Relaxed structures: HfZrS4

In HfZrS4, every Hf atom was replaced by Ti or Sn. Each began in the structure of HfZrS4, and the atoms and the lattice relaxed within its symmetry.

HfZrS4 (P-3m1), relaxed in r2SCAN+D3(BJ) (VASP):
{"group": "P-3m1", "cell": {"a": 3.645, "c": 23.405}, "sites": [["Hf", "2c", 0, 0, 0.1249], ["S", "2d", "1/3", "2/3", 0.1857], ["S", "2d", "1/3", "2/3", 0.437], ["S", "2d", "1/3", "2/3", 0.6871], ["S", "2d", "1/3", "2/3", 0.9358], ["Zr", "2c", 0, 0, 0.3749]]}

HfZrS4 (P-3m1), relaxed in LDA (SIESTA):
{"group": "P-3m1", "cell": {"a": 3.569, "c": 22.452}, "sites": [["Hf", "2c", 0, 0, 0.1248], ["S", "2d", "1/3", "2/3", 0.1888], ["S", "2d", "1/3", "2/3", 0.4402], ["S", "2d", "1/3", "2/3", 0.6906], ["S", "2d", "1/3", "2/3", 0.9392], ["Zr", "2c", 0, 0, 0.3748]]}

TiZrS4 (P-3m1), relaxed in r2SCAN+D3(BJ) (VASP):
{"group": "P-3m1", "cell": {"a": 3.548, "c": 22.987}, "sites": [["S", "2d", "1/3", "2/3", 0.1798], ["S", "2d", "1/3", "2/3", 0.4365], ["S", "2d", "1/3", "2/3", 0.6937], ["S", "2d", "1/3", "2/3", 0.9373], ["Ti", "2c", 0, 0, 0.1212], ["Zr", "2c", 0, 0, 0.3714]]}

SnZrS4 (P-3m1), relaxed in r2SCAN+D3(BJ) (VASP) (doubtful):
{"group": "P-3m1", "cell": {"a": 3.664, "c": 23.53}, "sites": [["S", "2d", "1/3", "2/3", 0.188], ["S", "2d", "1/3", "2/3", 0.4372], ["S", "2d", "1/3", "2/3", 0.6855], ["S", "2d", "1/3", "2/3", 0.936], ["Sn", "2c", 0, 0, 0.126], ["Zr", "2c", 0, 0, 0.3759]]}

SnZrS4 (P-3m1), relaxed in LDA (SIESTA):
{"group": "P-3m1", "cell": {"a": 3.622, "c": 22.423}, "sites": [["S", "2d", "1/3", "2/3", 0.1915], ["S", "2d", "1/3", "2/3", 0.4398], ["S", "2d", "1/3", "2/3", 0.6889], ["S", "2d", "1/3", "2/3", 0.9414], ["Sn", "2c", 0, 0, 0.1251], ["Zr", "2c", 0, 0, 0.3755]]}

TiZrS4 (P-3m1), held on the lattice of HfZrS4, relaxed in r2SCAN+D3(BJ) (VASP):
{"group": "P-3m1", "cell": {"a": 3.645, "c": 23.404}, "sites": [["S", "2d", "1/3", "2/3", 0.1769], ["S", "2d", "1/3", "2/3", 0.4334], ["S", "2d", "1/3", "2/3", 0.6912], ["S", "2d", "1/3", "2/3", 0.9349], ["Ti", "2c", 0, 0, 0.121], ["Zr", "2c", 0, 0, 0.3711]]}

TiZrS4 (P-3m1), held on the lattice of HfZrS4, relaxed in PBE+D3(BJ) (VASP):
{"group": "P-3m1", "cell": {"a": 3.616, "c": 22.941}, "sites": [["S", "2d", "1/3", "2/3", 0.1784], ["S", "2d", "1/3", "2/3", 0.4351], ["S", "2d", "1/3", "2/3", 0.6935], ["S", "2d", "1/3", "2/3", 0.9372], ["Ti", "2c", 0, 0, 0.1206], ["Zr", "2c", 0, 0, 0.3708]]}
